Tetragonal Sc2GaAlN4 from first principles

This crystal was derived from Sc2InAlN4 (P4/mmm; itself made from ScN by substitution) by replacing In by Ga, then rearranging the Sc and Ga atoms into a pattern of space group I4/mmm.

Structure relaxed by PBEsol in the program VASP. Also run on that structure: r2SCAN (VASP). Relaxed separately: the machine-learned potential PET-MAD-S 1.6.

Computing times, on virtual CPUs of a shared server
Method | k-points | One run
PBEsol (VASP) | 6×6×6 | 4.4 min on 1 CPU
r2SCAN (VASP) | 6×6×6 | 7.5 min on 2 CPUs
PET-MAD-S 1.6 | n/a | under 1 s on 1 CPU
One run is the wall time to compute the 16-atom cell from scratch, at fixed geometry with those k-points, plus any analysis of its bands, orbitals and charges, which differs between methods.

data_Sc2GaAlN4
_symmetry_space_group_name_H-M 'I4/mmm'
_symmetry_Int_Tables_number 139
_cell_length_a 4.369
_cell_length_b 4.369
_cell_length_c 17.054
_cell_angle_alpha 90
_cell_angle_beta 90
_cell_angle_gamma 90
loop_
_atom_site_label
_atom_site_fract_x
_atom_site_fract_y
_atom_site_fract_z
N1 0 0.5 0.1182
N2 0 0 0.5
N3 0 0 0
N4 0 0 0.2481
Al1 0 0.5 0
Sc1 0 0 0.3792
Ga1 0 0 0.1218
Sc2 0 0.5 0.25

Sc has 6 N at 2.06 to 2.25 Å; Al has 6 N at 2.02 to 2.18 Å; Ga has 6 N at 2.08 to 2.19 Å.

At 0 K, PET-MAD-S 1.6 finds no imaginary vibration in a supercell of 64 atoms. In PBEsol another ordering, of space group P4mm, lies 31 meV/atom lower.

Property | Method and value
Band gap (eV) | PBEsol gives 0.46, r2SCAN gives 0.94
Formation energy (eV/atom) | PBEsol gives −1.344, PET-MAD-S 1.6 gives −1.448
Volume per atom (Å³) | PBEsol gives 10.17, PET-MAD-S 1.6 gives 10.18
Bulk modulus (GPa) | PET-MAD-S 1.6 gives 211
Harmonic-mean hole mass (m_e) | PBEsol gives 0.38

In PBEsol the gap is direct in this ordered cell; the valence edge is mainly N p; the conduction edge is mainly Sc d.